Relaxed structures: CaY6Se8

One point defect at a time was put into CaY6Se8: Ca vacancy; Se vacancy (6-fold site). The perfect cell has 60 atoms. Its lattice was held, and the atoms relaxed.

CaY6Se8 (Fm-3m), relaxed in r2SCAN+SOC:
{"group": "Fm-3m", "cell": {"a": 11.506}, "sites": [["Ca", "4a", 0, 0, 0], ["Se", "8c", 0.25, 0.25, 0.25], ["Se", "24e", 0, 0, 0.2532], ["Y", "24d", 0, 0.25, 0.25]]}

A neutral Ca vacancy in CaY6Se8 (Fm-3m), 60-atom cell, relaxed in r2SCAN:
{"group": "Pm-3m", "cell": {"a": 11.502}, "sites": [["Ca", "3c", 0, 0.5, 0.5], ["Se", "6e", 0, 0, 0.2528], ["Se", "6f", 0.2534, 0.5, 0.5], ["Se", "8g", 0.2499, 0.2499, 0.2499], ["Se", "12h", 0, 0.2478, 0.5], ["Y", "12i", 0, 0.2457, 0.2457], ["Y", "12j", 0.2494, 0.2494, 0.5]]}

A neutral Ca vacancy in CaY6Se8 (Fm-3m), 60-atom cell, relaxed in PBEsol:
{"group": "Pm-3m", "cell": {"a": 11.36}, "sites": [["Ca", "3c", 0, 0.5, 0.5], ["Se", "6e", 0, 0, 0.2527], ["Se", "6f", 0.2554, 0.5, 0.5], ["Se", "8g", 0.2499, 0.2499, 0.2499], ["Se", "12h", 0, 0.2458, 0.5], ["Y", "12i", 0, 0.2463, 0.2463], ["Y", "12j", 0.2494, 0.2494, 0.5]]}

A neutral Ca vacancy in CaY6Se8 (Fm-3m), 60-atom cell, relaxed in r2SCAN+SOC:
{"group": "Pm-3m", "cell": {"a": 11.506}, "sites": [["Ca", "3c", 0, 0.5, 0.5], ["Se", "6e", 0, 0, 0.2528], ["Se", "6f", 0.2534, 0.5, 0.5], ["Se", "8g", 0.2499, 0.2499, 0.2499], ["Se", "12h", 0, 0.2478, 0.5], ["Y", "12i", 0, 0.2457, 0.2457], ["Y", "12j", 0.2494, 0.2494, 0.5]]}

A neutral Se vacancy (6-fold site) in CaY6Se8 (Fm-3m), 60-atom cell, relaxed in r2SCAN:
{"group": "P-43m", "cell": {"a": 11.502}, "sites": [["Ca", "4e", 0.2516, 0.2516, 0.7484], ["Se", "1a", 0, 0, 0], ["Se", "3c", 0, 0.5, 0.5], ["Se", "3d", 0, 0, 0.5], ["Se", "12i", 0.0025, 0.2498, 0.2498], ["Se", "12i", 0.25, 0.25, 0.4963], ["Y", "6f", 0, 0, 0.2499], ["Y", "6g", 0.2497, 0.5, 0.5], ["Y", "12h", 0, 0.2514, 0.5]]}

A neutral Se vacancy (6-fold site) in CaY6Se8 (Fm-3m), 60-atom cell, relaxed in PBEsol:
{"group": "P-43m", "cell": {"a": 11.36}, "sites": [["Ca", "4e", 0.2515, 0.2515, 0.7485], ["Se", "1a", 0, 0, 0], ["Se", "3c", 0, 0.5, 0.5], ["Se", "3d", 0, 0, 0.5], ["Se", "12i", 0.0045, 0.2498, 0.2498], ["Se", "12i", 0.2502, 0.2502, 0.4943], ["Y", "6f", 0, 0, 0.2501], ["Y", "6g", 0.248, 0.5, 0.5], ["Y", "12h", 0, 0.2512, 0.5]]}

A neutral Se vacancy (6-fold site) in CaY6Se8 (Fm-3m), 60-atom cell, relaxed in r2SCAN+SOC:
{"group": "P-43m", "cell": {"a": 11.506}, "sites": [["Ca", "4e", 0.2515, 0.2515, 0.7485], ["Se", "1a", 0, 0, 0], ["Se", "3c", 0, 0.5, 0.5], ["Se", "3d", 0, 0, 0.5], ["Se", "12i", 0.0025, 0.2498, 0.2498], ["Se", "12i", 0.25, 0.25, 0.4963], ["Y", "6f", 0, 0, 0.2498], ["Y", "6g", 0.2498, 0.5, 0.5], ["Y", "12h", 0, 0.2514, 0.5]]}
